Tetragonal CaRh2Zn2B from first principles

CaRh2Zn2B was modelled from CaRu2Zn2B (P4/mmm) by replacing Ru by Rh.

Method
The geometry is from r2SCAN (our DFT code, 500 eV cutoff) under symmetry constraints. Values from the hybrid HSE06 (our DFT code) follow a separate relaxation.

Computing times, on virtual CPUs of a shared AMD EPYC server
Method | k-points | One run
r2SCAN (our DFT code) | 9×9×7 | 44 s on 1 CPU
TPSS (VASP) | 9×9×7 | not given
OFR2 (VASP) | 9×9×7 | not given
HSE06 (our DFT code) | 7×7×6 | 39 s on 4 CPUs
HISS (our DFT code) | 7×7×6 | 39 s on 4 CPUs
PBEsol+DMFT (w2dynamics) | 10×10×8 | not given
One run is the wall time to compute the 6-atom cell from scratch, at fixed geometry with those k-points, plus any analysis of its bands, orbitals and charges, which differs between methods. DMFT's k-points and times are for primitive cells, which can have fewer atoms, and one run covers its bands and all the iterations of its loop.

The plasma energy is the unscreened one, from the bands' slopes on the Fermi surface, which was sampled on a fine grid of its own, and not on the k-mesh. It is not the plasmon's energy, which is shifted by transitions between bands. Among metals that have been measured, Drude fits to optical data mostly come within 10% of such values for simple and noble metals. They are up to about 40% lower for transition metals and their compounds, and lower still for strongly correlated ones. The mean over directions is a root mean square. The resistivity is only the part that phonons cause in a perfect, ordered crystal, by the Boltzmann equation with harmonic phonons and no thermal expansion. In tests, half of 74 compounds measured 1.1 to 2 times r2SCAN's value, or 1.2 to 2.1 times PBEsol's, in part from their defects. A quarter measured more, carbides often several times as much, and a few about a third less than was computed. The mean over directions is the inverse of the mean conductivity, and is near a polycrystal's value. HSE06 tends to make a metal's bands too wide and its moments too large, so a GGA is often nearer to measurement.

Properties
Property | r2SCAN | HSE06
Formation energy (eV/atom) | −0.534 | −0.599
Volume per atom (Å³) | 15.76 | 15.88
Resistivity from phonons at 300 K (mean over directions), in μΩ cm | 23.1 | n/a
Drude plasma energy (mean over directions), in eV | 4.13 | n/a

It has no band gap in r2SCAN. It has none in HSE06 or HISS either. Dynamical mean-field theory (PBEsol+DMFT in w2dynamics; U = 4.5 eV and J = 0.67 eV on Rh d) describes the paramagnet at 600 K. Such results depend on U and J. The paramagnet is a Fermi liquid. It has a mass enhancement of 1.0 and no large unscreened d moment.

Stability
At 0 K, r2SCAN finds no imaginary vibration in a supercell of 108 atoms.

Structure
The crystal is tetragonal, P4/mmm (No. 123), with a = 4.112 Å, c = 5.592 Å. Its sites are B 1b (0, 0, 1/2); Ca 1a (0, 0, 0); Zn 2h (1/2, 1/2, 0.222); Rh 2e (0, 1/2, 1/2).